Relaxed structures: MgMoN2

In MgMoN2, one Mg atom in 8 was replaced by Sc or Y. All runs used one cell of 32 atoms, in which the atoms and the lattice relaxed.

Sc substituting for Mg in MgMoN2 (P63/mmc), 1 in 8, spin-polarized, relaxed in r2SCAN:
{"group": "P-3m1", "cell": {"a": 5.863, "c": 10.505}, "sites": [["Mg", "1b", 0, 0, 0.5], ["Mg", "3e", 0, 0.5, 0], ["Mg", "3f", 0, 0.5, 0.5], ["Mo", "2d", "1/3", "2/3", 0.7497], ["Mo", "6i", 0.1672, 0.3343, 0.2503], ["N", "2d", "1/3", "2/3", 0.1277], ["N", "2d", "1/3", "2/3", 0.3725], ["N", "6i", 0.1666, 0.3333, 0.6277], ["N", "6i", 0.168, 0.3359, 0.8725], ["Sc", "1a", 0, 0, 0]]}

Sc substituting for Mg in MgMoN2 (P63/mmc), 1 in 8, spin-polarized, relaxed in PBEsol:
{"group": "P-3m1", "cell": {"a": 5.832, "c": 10.499}, "sites": [["Mg", "1b", 0, 0, 0.5], ["Mg", "3e", 0, 0.5, 0], ["Mg", "3f", 0, 0.5, 0.5], ["Mo", "2d", "1/3", "2/3", 0.75], ["Mo", "6i", 0.1671, 0.3341, 0.25], ["N", "2d", "1/3", "2/3", 0.128], ["N", "2d", "1/3", "2/3", 0.3717], ["N", "6i", 0.1666, 0.3331, 0.6284], ["N", "6i", 0.168, 0.3359, 0.872], ["Sc", "1a", 0, 0, 0]]}

Sc substituting for Mg in MgMoN2 (P63/mmc), 1 in 8, spin-polarized, relaxed in r2SCAN+rVV10:
{"group": "P-3m1", "cell": {"a": 5.852, "c": 10.488}, "sites": [["Mg", "1b", 0, 0, 0.5], ["Mg", "3e", 0, 0.5, 0], ["Mg", "3f", 0, 0.5, 0.5], ["Mo", "2d", "1/3", "2/3", 0.7496], ["Mo", "6i", 0.1672, 0.3344, 0.2503], ["N", "2d", "1/3", "2/3", 0.1274], ["N", "2d", "1/3", "2/3", 0.3727], ["N", "6i", 0.1666, 0.3332, 0.6275], ["N", "6i", 0.168, 0.336, 0.8726], ["Sc", "1a", 0, 0, 0]]}

Y substituting for Mg in MgMoN2 (P63/mmc), 1 in 8, spin-polarized, relaxed in r2SCAN:
{"group": "P-3m1", "cell": {"a": 5.894, "c": 10.604}, "sites": [["Mg", "1b", 0, 0, 0.5], ["Mg", "3e", 0, 0.5, 0], ["Mg", "3f", 0, 0.5, 0.5], ["Mo", "2d", "1/3", "2/3", 0.7453], ["Mo", "6i", 0.1676, 0.3351, 0.2526], ["N", "2d", "1/3", "2/3", 0.1292], ["N", "2d", "1/3", "2/3", 0.3731], ["N", "6i", 0.1663, 0.3326, 0.6261], ["N", "6i", 0.173, 0.3459, 0.8671], ["Y", "1a", 0, 0, 0]]}

Y substituting for Mg in MgMoN2 (P63/mmc), 1 in 8, spin-polarized, relaxed in PBEsol:
{"group": "P-3m1", "cell": {"a": 5.862, "c": 10.597}, "sites": [["Mg", "1b", 0, 0, 0.5], ["Mg", "3e", 0, 0.5, 0], ["Mg", "3f", 0, 0.5, 0.5], ["Mo", "2d", "1/3", "2/3", 0.7453], ["Mo", "6i", 0.1673, 0.3347, 0.2523], ["N", "2d", "1/3", "2/3", 0.1297], ["N", "2d", "1/3", "2/3", 0.3724], ["N", "6i", 0.1661, 0.3322, 0.6268], ["N", "6i", 0.1728, 0.3457, 0.8665], ["Y", "1a", 0, 0, 0]]}

Y substituting for Mg in MgMoN2 (P63/mmc), 1 in 8, spin-polarized, relaxed in r2SCAN+rVV10:
{"group": "P-3m1", "cell": {"a": 5.883, "c": 10.583}, "sites": [["Mg", "1b", 0, 0, 0.5], ["Mg", "3e", 0, 0.5, 0], ["Mg", "3f", 0, 0.5, 0.5], ["Mo", "2d", "1/3", "2/3", 0.7453], ["Mo", "6i", 0.1676, 0.3351, 0.2526], ["N", "2d", "1/3", "2/3", 0.129], ["N", "2d", "1/3", "2/3", 0.3732], ["N", "6i", 0.1662, 0.3325, 0.6259], ["N", "6i", 0.173, 0.3461, 0.8673], ["Y", "1a", 0, 0, 0]]}
